Relaxed structures: WMoSTe3

In WMoSTe3, every W atom was replaced by V, Ta or Re. Each began in the structure of WMoSTe3, and the atoms and the lattice relaxed within its symmetry.

WMoSTe3 (P3m1), relaxed in rVV10 (VASP):
{"group": "P3m1", "cell": {"a": 3.505, "c": 13.79}, "sites": [["Mo", "1c", "2/3", "1/3", 0.2688], ["S", "1b", "1/3", "2/3", 0.3741], ["Te", "1b", "1/3", "2/3", 0.1315], ["Te", "1c", "2/3", "1/3", 0.6058], ["Te", "1c", "2/3", "1/3", 0.8777], ["W", "1b", "1/3", "2/3", 0.742]]}

VMoSTe3 (P3m1), spin-polarized, relaxed in rVV10 (VASP):
{"group": "P3m1", "cell": {"a": 3.519, "c": 13.633}, "sites": [["Mo", "1c", "2/3", "1/3", 0.2692], ["S", "1b", "1/3", "2/3", 0.3748], ["Te", "1b", "1/3", "2/3", 0.1302], ["Te", "1c", "2/3", "1/3", 0.61], ["Te", "1c", "2/3", "1/3", 0.8739], ["V", "1b", "1/3", "2/3", 0.7418]]}

TaMoSTe3 (P3m1), relaxed in rVV10 (VASP):
{"group": "P3m1", "cell": {"a": 3.57, "c": 13.733}, "sites": [["Mo", "1c", "2/3", "1/3", 0.2685], ["S", "1b", "1/3", "2/3", 0.3723], ["Ta", "1b", "1/3", "2/3", 0.7424], ["Te", "1b", "1/3", "2/3", 0.1318], ["Te", "1c", "2/3", "1/3", 0.6029], ["Te", "1c", "2/3", "1/3", 0.8822]]}

VMoSTe3 (P3m1), held on the lattice of WMoSTe3, spin-polarized, relaxed in rVV10 (VASP):
{"group": "P3m1", "cell": {"a": 3.505, "c": 13.792}, "sites": [["Mo", "1c", "2/3", "1/3", 0.2693], ["S", "1b", "1/3", "2/3", 0.3742], ["Te", "1b", "1/3", "2/3", 0.1315], ["Te", "1c", "2/3", "1/3", 0.6107], ["Te", "1c", "2/3", "1/3", 0.8727], ["V", "1b", "1/3", "2/3", 0.7416]]}
